Crystal record: CsFeHfF7 (Cmcm)

The starting structure is that of RbMnZrF7 (Cmcm), with Mn replaced by Fe, Zr replaced by Hf, and Rb replaced by Cs.

Method
VASP relaxed the atoms and the lattice in PBE+U, with PBE PAW potentials (F, Fe_pv, Cs_sv, Hf_pv), a 520 eV cutoff, Gaussian smearing of 0.05 eV, U = 5.3 eV on Fe d and 4×4×3 k-points along the computed cell's own vectors. r2SCAN was run once at that geometry, with no U, from the same starting spins. The spins are collinear and spin–orbit coupling is left out, so no moment has an orbital part. An atom's moment is the part within a sphere round it, so the atoms' moments needn't add up to the cell's. In a test, such moments on V to Ni lay typically 0.2 to 0.4 μB from measured ordered moments. In a test, a search of spin orders like the one below ended with antiparallel spins for three in four known antiferromagnets, and with parallel ones for seven in eight ferromagnets.

Computing times, on virtual CPUs of a shared Intel Xeon server
Method | k-points | Work | Runs | Total CPU time
PBE+U (VASP) | 4×4×3 | 1 cell of 20 atoms, relaxed | 4 | 1.8 h
r2SCAN (VASP) | 4×4×3 | 1 cell of 20 atoms, fixed geometry | 1 | 82 min
A total includes any relaxation, mostly from another method's geometry, and further runs for band edges, spin states, other properties or references, whose cells and meshes can differ.

The PBE+U formation energy is against the pure elements, each relaxed by the same method but with no U on Fe. It includes the fitted corrections of Wang et al. (2021) that the Materials Project uses: −0.462 eV for each F and −2.256 eV for each Fe. In a test on known compounds, such values lay typically 0.05 eV per atom from measured enthalpies, and over 0.18 in one case of ten. It doesn't show whether the crystal is stable against other compounds.

Results
Property | Method and value
Net spin moment of the 20-atom cell | PBE+U gives 8.00 μB, r2SCAN gives 8.01 μB
Formation energy | PBE+U gives −3.532 eV/atom
Volume | PBE+U gives 15.95 Å³ per atom

In PBE+U the state given has parallel spins, and a gap at the computed k-points. Its spins started with sizes of 5 μB on Fe. The crystal was first relaxed from a start with parallel spins, and one other pattern of signs was then tried at that geometry. The first state is the one given. The other had antiparallel spins that cancel, and lay within 1 meV per atom of Fe of it, above or below. So small a difference leaves the true order open. The relaxation kept the symmetry of the atoms and their starting spins. Any distortions of under 0.02 Å were then averaged out.

Structure
The crystal is orthorhombic, Cmcm (No. 63), with a = 6.605 Å, b = 11.496 Å, c = 8.402 Å. These and the sites are of the conventional cell, and the computed one has 20 atoms.

Element | Site | Position | Spin moment in PBE+U (μB) | Spin moment in r2SCAN (μB)
F | 8g | 0.1978, 0.3557, 1/4 | 0.01 | 0.02
F | 8g | 0.3122, 0.1607, 1/4 | 0.02 | 0.03
F | 8f | 0, 0.1935, 0.5089 | 0.01 | 0.02
F | 4c | 0, 0.0088, 3/4 | 0.01 | 0.02
Fe | 4c | 0, 0.1899, 1/4 | 3.80 | 3.73
Cs | 4b | 0, 1/2, 0 | 0.00 | 0.00
Hf | 4c | 0, 0.1869, 3/4 | 0.02 | 0.02